Relaxed structures: Y2Sc3InN6

One point defect at a time was put into Y2Sc3InN6: Sc vacancy (site 3 of 3); Sc-on-Y antisite (site 2 of 2); Sc interstitial. The perfect cell has 24 atoms. Its lattice was held, and the atoms relaxed.

Y2Sc3InN6 (Pmm2), relaxed in r2SCAN (VASP):
{"group": "Pmm2", "cell": {"a": 3.308, "b": 4.679, "c": 9.911}, "sites": [["In", "1a", 0, 0, 0.9951], ["N", "1b", 0, 0.5, 0.333], ["N", "1b", 0, 0.5, 0.6773], ["N", "1b", 0, 0.5, 0.9882], ["N", "1c", 0.5, 0, 0.1755], ["N", "1c", 0.5, 0, 0.5026], ["N", "1c", 0.5, 0, 0.8259], ["Sc", "1a", 0, 0, 0.335], ["Sc", "1a", 0, 0, 0.6718], ["Sc", "1d", 0.5, 0.5, 0.8306], ["Y", "1d", 0.5, 0.5, 0.1619], ["Y", "1d", 0.5, 0.5, 0.5031]]}

Y2Sc3InN6 (Pmm2), relaxed in PBEsol (Quantum ESPRESSO):
{"group": "Pmm2", "cell": {"a": 3.282, "b": 4.639, "c": 9.831}, "sites": [["In", "1c", 0.5, 0, 0.9948], ["N", "1a", 0, 0, 0.1776], ["N", "1a", 0, 0, 0.5032], ["N", "1a", 0, 0, 0.8251], ["N", "1d", 0.5, 0.5, 0.333], ["N", "1d", 0.5, 0.5, 0.6776], ["N", "1d", 0.5, 0.5, 0.9877], ["Sc", "1b", 0, 0.5, 0.83], ["Sc", "1c", 0.5, 0, 0.3352], ["Sc", "1c", 0.5, 0, 0.6713], ["Y", "1b", 0, 0.5, 0.1615], ["Y", "1b", 0, 0.5, 0.503]]}

Y2Sc3InN6 (Pmm2), relaxed in vdW-DF3-opt1 (Quantum ESPRESSO):
{"group": "Pmm2", "cell": {"a": 3.29, "b": 4.65, "c": 9.856}, "sites": [["In", "1c", 0.5, 0, 0.9947], ["N", "1a", 0, 0, 0.1781], ["N", "1a", 0, 0, 0.5033], ["N", "1a", 0, 0, 0.8247], ["N", "1d", 0.5, 0.5, 0.333], ["N", "1d", 0.5, 0.5, 0.6776], ["N", "1d", 0.5, 0.5, 0.9876], ["Sc", "1b", 0, 0.5, 0.8298], ["Sc", "1c", 0.5, 0, 0.3354], ["Sc", "1c", 0.5, 0, 0.6712], ["Y", "1b", 0, 0.5, 0.1616], ["Y", "1b", 0, 0.5, 0.503]]}

A neutral Sc vacancy (site 3 of 3) in Y2Sc3InN6 (Pmm2), 24-atom cell, spin-polarized, relaxed in r2SCAN (VASP):
23
Lattice="-3.3078 4.6794 0 -3.3078 -4.6794 0 3.3078 0 9.9114" pbc="T T T"
In 0 0 0.003
N -4.833 0 1.531
N -1.783 0 1.531
Y -1.654 -2.34 1.655
Y -1.654 2.34 1.655
N -3.308 -2.093 3.292
N -3.308 2.093 3.292
Sc -3.308 0 3.355
Y -1.654 -2.34 4.944
Y -1.654 2.34 4.944
N -4.847 0 5.187
N -1.769 0 5.187
Sc 0 0 6.59
N 0 -2.299 6.717
Sc -3.308 0 6.677
N 0 2.299 6.717
Sc -1.654 -2.34 8.229
N -1.642 0 8.209
N 1.642 0 8.209
Sc -1.654 2.34 8.229
N 0 -2.393 9.79
In 0 0 9.789
N 0 2.393 9.79

A neutral Sc vacancy (site 3 of 3) in Y2Sc3InN6 (Pmm2), 24-atom cell, spin-polarized, relaxed in PBEsol (Quantum ESPRESSO) (doubtful):
23
Lattice="-3.2819 4.6394 0 -3.2819 -4.6394 0 3.2819 0 9.8314" pbc="T T T"
In 0 0 0.027
N -4.786 0 1.528
N -1.778 0 1.528
Y -1.641 -2.32 1.632
Y -1.641 2.32 1.632
N -3.282 -2.074 3.264
Sc -3.282 0 3.313
N -3.282 2.074 3.264
Y -1.641 -2.32 4.906
Y -1.641 2.32 4.906
N -4.811 0 5.151
N -1.752 0 5.151
Sc 0 0 6.546
Sc -3.282 0 6.623
N 0 -2.28 6.666
N 0 2.28 6.666
N -1.63 0 8.127
N 1.63 0 8.127
Sc -1.641 -2.32 8.163
Sc -1.641 2.32 8.163
N 0 -2.377 9.705
In 0 0 9.721
N 0 2.377 9.705

A neutral Sc-on-Y antisite (site 2 of 2) in Y2Sc3InN6 (Pmm2), 24-atom cell, relaxed in r2SCAN (VASP):
24
Lattice="-3.3078 4.6794 0 -3.3078 -4.6794 0 3.3078 0 9.9114" pbc="T T T"
Sc -1.654 -2.34 1.645
Y -1.654 2.34 1.595
N -1.654 -0.061 1.719
N -4.962 0.061 1.719
N -3.276 -2.34 3.247
N -3.34 2.34 3.247
Sc -3.308 0 3.286
Sc 0 0 3.286
Y -1.654 -2.34 4.964
N -1.654 0.006 4.965
Y -1.654 2.34 4.981
N -1.654 4.673 4.965
N -0.004 -2.34 6.715
Sc -3.308 0 6.662
Sc 0 0 6.662
N 0.004 2.34 6.715
Sc -1.654 -2.34 8.232
N -1.654 -0.013 8.192
N 1.654 0.013 8.192
Sc -1.654 2.34 8.286
N 0.047 -2.34 9.853
In -3.308 0 9.889
In 0 0 9.889
N -0.047 2.34 9.853

A neutral Sc-on-Y antisite (site 2 of 2) in Y2Sc3InN6 (Pmm2), 24-atom cell, relaxed in PBEsol (Quantum ESPRESSO):
24
Lattice="-3.2819 4.6394 0 -3.2819 -4.6394 0 3.2819 0 9.8314" pbc="T T T"
Sc -1.641 -2.32 1.632
Y -1.641 2.32 1.58
N -1.641 -0.063 1.72
N -4.923 0.063 1.72
N -3.249 -2.32 3.22
N -3.315 2.32 3.22
Sc -3.282 0 3.261
Sc 0 0 3.261
Y -1.641 -2.32 4.926
N -1.641 0.006 4.927
N 1.641 -0.006 4.927
Y -1.641 2.32 4.938
Sc -3.282 0 6.606
Sc 0 0 6.606
N -0.004 -2.32 6.664
N 0.004 2.32 6.664
N -1.641 -0.014 8.115
N 1.641 0.014 8.115
Sc -1.641 -2.32 8.163
Sc -1.641 2.32 8.214
N 0.05 -2.32 9.772
In -3.282 0 9.808
In 0 0 9.808
N -0.05 2.32 9.772

A neutral Sc interstitial in Y2Sc3InN6 (Pmm2), 24-atom cell, relaxed in r2SCAN (VASP):
25
Lattice="-3.3078 4.6794 0 -3.3078 -4.6794 0 3.3078 0 9.9114" pbc="T T T"
Sc -3.308 1.008 1.401
Y -1.848 -1.922 1.663
Y -1.46 2.758 1.663
N -5.077 0.261 1.987
N -1.538 0.261 1.987
N -3.308 2.421 3.235
N -3.308 -2.141 3.419
Sc 0 0.089 3.391
Sc -3.308 -0.014 3.742
Y -1.632 -2.349 5.015
N -1.651 -0.007 5.046
N 1.651 -0.007 5.046
Y -1.676 2.33 5.015
Sc 0 -0.052 6.516
N 0 -2.419 6.732
Sc -3.308 -0.074 6.687
N 0 2.222 6.712
N -1.678 -0.123 8.031
N 1.678 -0.123 8.031
Sc -1.703 -2.526 8.187
Sc -1.605 2.153 8.187
In 0 -0.481 9.285
N 0 -2.597 9.736
In -3.308 -0.009 9.837
N 0 2.505 9.852

A neutral Sc interstitial in Y2Sc3InN6 (Pmm2), 24-atom cell, relaxed in PBEsol (Quantum ESPRESSO):
25
Lattice="-3.2819 4.6394 0 -3.2819 -4.6394 0 3.2819 0 9.8314" pbc="T T T"
Sc -3.282 1.013 1.413
Y -1.833 -1.901 1.641
Y -1.449 2.738 1.641
N -5.04 0.266 1.971
N -1.524 0.266 1.971
N -3.282 2.403 3.205
N -3.282 -2.124 3.391
Sc 0 0.084 3.371
Sc -3.282 -0.025 3.714
Y -1.619 -2.335 4.974
N -1.637 -0.012 5.005
N 1.637 -0.012 5.005
Y -1.663 2.305 4.974
Sc 0 -0.057 6.466
Sc -3.282 -0.076 6.629
N 0 -2.401 6.683
N 0 2.199 6.661
N -1.667 -0.128 7.959
N 1.667 -0.128 7.959
Sc -1.687 -2.502 8.121
Sc -1.595 2.138 8.121
In 0 -0.457 9.211
N 0 -2.561 9.662
In -3.282 -0.008 9.756
N 0 2.469 9.763

A neutral Sc interstitial in Y2Sc3InN6 (Pmm2), 24-atom cell, relaxed in vdW-DF3-opt1 (Quantum ESPRESSO):
25
Lattice="-3.2898 4.6496 0 -3.2898 -4.6496 0 3.2898 0 9.8561" pbc="T T T"
Sc -3.29 1.013 1.418
Y -1.837 -1.905 1.645
Y -1.453 2.745 1.645
N -5.047 0.265 1.987
N -1.532 0.265 1.987
N -3.29 2.413 3.215
N -3.29 -2.131 3.398
Sc 0 0.084 3.383
Sc -3.29 -0.024 3.724
Y -1.622 -2.34 4.986
N -1.64 -0.012 5.018
N 1.64 -0.012 5.018
Y -1.667 2.31 4.986
Sc 0 -0.056 6.483
Sc -3.29 -0.078 6.643
N 0 -2.406 6.699
N 0 2.206 6.676
N -1.67 -0.127 7.974
N 1.67 -0.127 7.974
Sc -1.689 -2.506 8.139
Sc -1.6 2.144 8.139
In 0 -0.452 9.239
N 0 -2.571 9.686
In -3.29 -0.012 9.772
N 0 2.469 9.784
